Relaxed structures: CoNiCuAl2

Hydrostatic pressure was applied to CoNiCuAl2. The atoms and the lattice relaxed at each pressure.

CoNiCuAl2 (P3m1), relaxed in PBEsol (VASP):
{"group": "P3m1", "cell": {"a": 3.921, "c": 4.844}, "sites": [["Al", "1a", 0, 0, 0.1696], ["Al", "1c", "2/3", "1/3", 0.5741], ["Co", "1b", "1/3", "2/3", 0.3425], ["Cu", "1b", "1/3", "2/3", 0.8408], ["Ni", "1c", "2/3", "1/3", 0.073]]}

CoNiCuAl2 (P3m1), at 3 GPa, relaxed in r2SCAN (VASP):
{"group": "P3m1", "cell": {"a": 3.899, "c": 4.824}, "sites": [["Al", "1a", 0, 0, 0.1754], ["Al", "1c", "2/3", "1/3", 0.5712], ["Co", "1b", "1/3", "2/3", 0.3435], ["Cu", "1b", "1/3", "2/3", 0.8405], ["Ni", "1c", "2/3", "1/3", 0.0694]]}

CoNiCuAl2 (P3m1), at 3 GPa, relaxed in PBEsol (VASP):
{"group": "P3m1", "cell": {"a": 3.895, "c": 4.815}, "sites": [["Al", "1a", 0, 0, 0.1696], ["Al", "1c", "2/3", "1/3", 0.5742], ["Co", "1b", "1/3", "2/3", 0.3433], ["Cu", "1b", "1/3", "2/3", 0.8407], ["Ni", "1c", "2/3", "1/3", 0.0722]]}

CoNiCuAl2 (P3m1), at 6 GPa, relaxed in r2SCAN (VASP):
{"group": "P3m1", "cell": {"a": 3.875, "c": 4.797}, "sites": [["Al", "1a", 0, 0, 0.1752], ["Al", "1c", "2/3", "1/3", 0.5714], ["Co", "1b", "1/3", "2/3", 0.3441], ["Cu", "1b", "1/3", "2/3", 0.8405], ["Ni", "1c", "2/3", "1/3", 0.0688]]}

CoNiCuAl2 (P3m1), at 6 GPa, relaxed in PBEsol (VASP):
{"group": "P3m1", "cell": {"a": 3.871, "c": 4.788}, "sites": [["Al", "1a", 0, 0, 0.1696], ["Al", "1c", "2/3", "1/3", 0.5743], ["Co", "1b", "1/3", "2/3", 0.3439], ["Cu", "1b", "1/3", "2/3", 0.8407], ["Ni", "1c", "2/3", "1/3", 0.0715]]}

CoNiCuAl2 (P3m1), at 9 GPa, relaxed in r2SCAN (VASP):
{"group": "P3m1", "cell": {"a": 3.853, "c": 4.773}, "sites": [["Al", "1a", 0, 0, 0.1751], ["Al", "1c", "2/3", "1/3", 0.5715], ["Co", "1b", "1/3", "2/3", 0.3446], ["Cu", "1b", "1/3", "2/3", 0.8405], ["Ni", "1c", "2/3", "1/3", 0.0682]]}

CoNiCuAl2 (P3m1), at 9 GPa, relaxed in PBEsol (VASP):
{"group": "P3m1", "cell": {"a": 3.849, "c": 4.764}, "sites": [["Al", "1a", 0, 0, 0.1697], ["Al", "1c", "2/3", "1/3", 0.5743], ["Co", "1b", "1/3", "2/3", 0.3444], ["Cu", "1b", "1/3", "2/3", 0.8407], ["Ni", "1c", "2/3", "1/3", 0.0709]]}

CoNiCuAl2 (P3m1), at 12 GPa, relaxed in r2SCAN (VASP):
{"group": "P3m1", "cell": {"a": 3.833, "c": 4.75}, "sites": [["Al", "1a", 0, 0, 0.1751], ["Al", "1c", "2/3", "1/3", 0.5716], ["Co", "1b", "1/3", "2/3", 0.3451], ["Cu", "1b", "1/3", "2/3", 0.8405], ["Ni", "1c", "2/3", "1/3", 0.0677]]}

CoNiCuAl2 (P3m1), at 12 GPa, relaxed in PBEsol (VASP):
{"group": "P3m1", "cell": {"a": 3.829, "c": 4.741}, "sites": [["Al", "1a", 0, 0, 0.1698], ["Al", "1c", "2/3", "1/3", 0.5744], ["Co", "1b", "1/3", "2/3", 0.3449], ["Cu", "1b", "1/3", "2/3", 0.8406], ["Ni", "1c", "2/3", "1/3", 0.0703]]}
